Relaxed structures: TiAuCu2

In TiAuCu2, every Cu atom was replaced by Li or Ag. Each began in the structure of TiAuCu2, and the atoms and the lattice relaxed within its symmetry.

TiAuLi2 (P4/mmm), held on the lattice of TiAuCu2, spin-polarized, relaxed in PBEsol (GPAW):
{"group": "P4/mmm", "cell": {"a": 3.151, "c": 5.697}, "sites": [["Au", "1b", 0, 0, 0.5], ["Li", "2h", 0.5, 0.5, 0.284], ["Ti", "1a", 0, 0, 0]]}
